Relaxed structures: RbF

The crystal structure of RbF was changed from Pm-3m to rocksalt, zinc blende or wurtzite. The composition was held, and the atoms and the lattice relaxed within each structure's symmetry.

RbF (Pm-3m), unstable to distortion according to a learned potential, relaxed in RPBE (GPAW):
{"group": "Pm-3m", "cell": {"a": 3.564}, "sites": [["F", "1b", 0.5, 0.5, 0.5], ["Rb", "1a", 0, 0, 0]]}

RbF (Pm-3m), unstable to distortion according to a learned potential, relaxed in SCAN (GPAW):
{"group": "Pm-3m", "cell": {"a": 3.36}, "sites": [["F", "1b", 0.5, 0.5, 0.5], ["Rb", "1a", 0, 0, 0]]}

RbF (Fm-3m), relaxed in RPBE (GPAW):
{"group": "Fm-3m", "cell": {"a": 5.894}, "sites": [["F", "4b", 0, 0, 0.5], ["Rb", "4a", 0, 0, 0]]}

RbF (F-43m), relaxed in RPBE (GPAW):
{"group": "F-43m", "cell": {"a": 6.417}, "sites": [["F", "4d", 0.25, 0.25, 0.75], ["Rb", "4a", 0, 0, 0]]}

RbF (F-43m), relaxed in SCAN (GPAW):
{"group": "F-43m", "cell": {"a": 6.214}, "sites": [["F", "4d", 0.25, 0.25, 0.75], ["Rb", "4a", 0, 0, 0]]}

RbF (P63/mmc), relaxed in RPBE (GPAW):
{"group": "P6_3/mmc", "cell": {"a": 4.907, "c": 5.858}, "sites": [["F", "2c", "1/3", "2/3", 0.25], ["Rb", "2d", "1/3", "2/3", 0.75]]}

RbF (P63/mmc), relaxed in SCAN (GPAW):
{"group": "P6_3/mmc", "cell": {"a": 4.757, "c": 5.566}, "sites": [["F", "2c", "1/3", "2/3", 0.25], ["Rb", "2d", "1/3", "2/3", 0.75]]}
